Relaxed structures: Zr4InN

One point defect at a time was put into Zr4InN: N vacancy; Zr vacancy (site 3 of 5); Zr interstitial. The perfect cell has 24 atoms. Its lattice was held, and the atoms relaxed.

Zr4InN (P2/m), relaxed in r2SCAN:
{"group": "P2/m", "cell": {"a": 5.484, "b": 3.276, "c": 13.226, "beta": 98.39}, "sites": [["In", "2n", 0.3462, 0.5, 0.6002], ["N", "2m", 0.2903, 0, 0.8992], ["Zr", "1a", 0, 0, 0], ["Zr", "1e", 0.5, 0.5, 0], ["Zr", "2m", 0.1417, 0, 0.4011], ["Zr", "2m", 0.4482, 0, 0.2126], ["Zr", "2n", 0.0721, 0.5, 0.8059]]}

Zr4InN (P2/m), relaxed in PBEsol:
{"group": "P2/m", "cell": {"a": 5.426, "b": 3.235, "c": 13.097, "beta": 98.14}, "sites": [["In", "2n", 0.3486, 0.5, 0.5995], ["N", "2m", 0.2927, 0, 0.8983], ["Zr", "1a", 0, 0, 0], ["Zr", "1e", 0.5, 0.5, 0], ["Zr", "2m", 0.1396, 0, 0.4016], ["Zr", "2m", 0.4431, 0, 0.2134], ["Zr", "2n", 0.0758, 0.5, 0.8059]]}

A neutral N vacancy in Zr4InN (P2/m), 24-atom cell, relaxed in r2SCAN:
23
Lattice="-5.484 3.276 0.0003 -5.484 -3.276 0.0003 3.5548 0 13.084" pbc="T T T"
Zr -8.241 -1.601 0.036
Zr -8.241 1.601 0.036
N -7.289 0 1.343
N -1.818 0 1.309
Zr -6.304 -1.646 2.534
Zr -6.304 1.646 2.534
Zr -8.971 0 2.794
Zr -3.484 0 2.772
In -2.671 -1.641 5.235
In -2.671 1.641 5.235
Zr -5.478 0 5.262
Zr 0.002 0 5.267
In -4.683 -1.626 7.845
Zr -7.36 0 7.849
Zr -1.872 0 7.836
In -4.683 1.626 7.845
Zr 1.572 0 10.291
Zr -3.944 0 10.368
Zr -1.149 -1.669 10.511
Zr -1.149 1.669 10.511
N -5.632 0 11.757
Zr 3.516 0 13.042
Zr -1.977 0 13.054

A neutral N vacancy in Zr4InN (P2/m), 24-atom cell, relaxed in PBEsol:
23
Lattice="-5.4258 3.2354 -0.0115 -5.4258 -3.2354 -0.0115 3.5451 0 12.9723" pbc="T T T"
Zr -8.146 -1.579 0.014
Zr -8.146 1.579 0.014
N -7.215 0 1.316
N -1.804 0 1.299
Zr -6.244 -1.625 2.5
Zr -6.244 1.625 2.5
Zr -3.462 0 2.744
Zr -8.891 0 2.751
In -2.65 -1.622 5.191
Zr -5.428 0 5.206
Zr -0.004 0 5.221
In -2.65 1.622 5.191
In -4.612 -1.605 7.758
Zr -7.268 0 7.765
Zr -1.829 0 7.755
In -4.612 1.605 7.758
Zr 1.599 0 10.202
Zr -3.849 0 10.253
Zr -1.098 -1.639 10.411
Zr -1.098 1.639 10.411
N -5.532 0 11.624
Zr -1.912 0 12.929
Zr 3.516 0 12.933

A neutral Zr vacancy (site 3 of 5) in Zr4InN (P2/m), 24-atom cell, relaxed in r2SCAN:
23
Lattice="-5.484 3.276 0.0003 -5.484 -3.276 0.0003 3.5548 0 13.084" pbc="T T T"
Zr -5.462 0 0.025
Zr -10.908 0 0.11
N -7.275 0 1.352
N -1.818 0 1.351
Zr -6.302 -1.622 2.552
Zr -6.302 1.622 2.552
Zr -3.524 0 2.724
Zr -8.948 0 2.773
In -2.64 -1.555 5.205
In -2.64 1.555 5.205
Zr -5.514 0 5.292
In -4.753 -1.667 7.806
Zr -7.395 0 7.841
Zr -1.932 0 7.805
In -4.753 1.667 7.806
Zr -3.98 0 10.288
Zr 1.512 0 10.272
Zr -1.151 -1.636 10.565
Zr -1.151 1.636 10.565
N -5.629 0 11.773
N -0.125 0 11.766
Zr -4.612 -1.641 13.064
Zr -4.612 1.641 13.064

A neutral Zr vacancy (site 3 of 5) in Zr4InN (P2/m), 24-atom cell, relaxed in PBEsol:
23
Lattice="-5.4258 3.2354 -0.0115 -5.4258 -3.2354 -0.0115 3.5451 0 12.9723" pbc="T T T"
Zr -5.392 0 0.02
Zr -10.785 0 0.087
N -7.201 0 1.33
N -1.796 0 1.344
Zr -6.262 -1.606 2.538
Zr -6.262 1.606 2.538
Zr -8.874 0 2.726
Zr -3.51 0 2.692
In -2.665 -1.546 5.169
Zr -5.497 0 5.237
In -2.665 1.546 5.169
In -4.659 -1.655 7.707
Zr -1.877 0 7.71
In -4.659 1.655 7.707
Zr -7.266 0 7.757
Zr -3.883 0 10.17
Zr 1.555 0 10.175
Zr -1.092 -1.614 10.464
Zr -1.092 1.614 10.464
N -5.522 0 11.645
N -0.078 0 11.646
Zr -4.525 -1.621 12.933
Zr -4.525 1.621 12.933

A neutral Zr interstitial in Zr4InN (P2/m), 24-atom cell, relaxed in r2SCAN:
25
Lattice="-5.484 3.276 0.0003 -5.484 -3.276 0.0003 3.5548 0 13.084" pbc="T T T"
Zr -2.969 -1.706 0.177
Zr -0.038 -0.016 0.202
Zr -2.969 1.675 0.177
N -7.377 -0.016 1.371
N -1.955 -0.016 1.423
Zr -6.43 -1.653 2.508
Zr -6.43 1.622 2.508
Zr -3.697 -0.016 2.709
Zr -9.092 -0.016 2.859
Zr -5.599 -0.016 4.991
In -2.731 -1.483 5.071
In -2.731 1.452 5.071
Zr 0.038 -0.016 5.315
Zr -7.358 -0.016 7.166
In -4.782 -1.397 7.586
In -4.782 1.366 7.586
Zr -1.827 -0.016 7.779
Zr 1.964 -0.016 9.064
Zr -3.749 -0.016 10.318
Zr -0.876 -1.616 10.454
Zr -0.876 1.584 10.454
Zr 1.845 -0.016 11.345
N -5.669 -0.016 11.742
N -0.253 -0.016 11.918
Zr -2.151 -0.016 12.953

A neutral Zr interstitial in Zr4InN (P2/m), 24-atom cell, relaxed in PBEsol:
25
Lattice="-5.4258 3.2354 -0.0115 -5.4258 -3.2354 -0.0115 3.5451 0 12.9723" pbc="T T T"
Zr -2.929 -1.68 0.163
Zr -0.021 -0.016 0.209
Zr -2.929 1.649 0.163
N -7.306 -0.016 1.361
N -1.931 -0.016 1.406
Zr -6.369 -1.637 2.486
Zr -6.369 1.606 2.486
Zr -3.677 -0.016 2.672
Zr -9.01 -0.016 2.813
Zr -5.542 -0.016 4.924
In -2.718 -1.466 5.022
In -2.718 1.435 5.022
Zr 0.027 -0.016 5.261
Zr -7.252 -0.016 7.067
In -4.712 -1.39 7.506
In -4.712 1.359 7.506
Zr -1.8 -0.016 7.708
Zr 2.007 -0.016 8.98
Zr -3.667 -0.016 10.218
Zr -0.828 -1.603 10.351
Zr -0.828 1.572 10.351
Zr 1.87 -0.016 11.254
N -5.567 -0.016 11.626
N -0.224 -0.016 11.794
Zr -2.105 -0.016 12.835
